Relaxed structures: SnGeSb4Te8

In SnGeSb4Te8, a fraction x of the Te atoms was replaced by S. Every composition used one cell of 14 atoms with 8 of these sites, and the atoms and the lattice relaxed.

SnGeSb4Te8 (Cm), relaxed in rev-vdW-DF2 (VASP):
{"group": "Cm", "cell": {"a": 27.785, "b": 4.321, "c": 7.495, "beta": 95.24}, "sites": [["Ge", "2a", 0.1467, 0.5, 0.218], ["Sb", "2a", 0.0005, 0, 0.9996], ["Sb", "2a", 0.0032, 0.5, 0.4998], ["Sb", "2a", 0.3582, 0.5, 0.286], ["Sb", "2a", 0.359, 0, 0.7865], ["Sn", "2a", 0.1438, 0, 0.7136], ["Te", "2a", 0.0641, 0.5, 0.8595], ["Te", "2a", 0.0654, 0, 0.3504], ["Te", "2a", 0.1989, 0, 0.0791], ["Te", "2a", 0.2013, 0.5, 0.5557], ["Te", "2a", 0.2973, 0.5, 0.9318], ["Te", "2a", 0.2974, 0, 0.4324], ["Te", "2a", 0.4319, 0, 0.145], ["Te", "2a", 0.4324, 0.5, 0.6426]]}
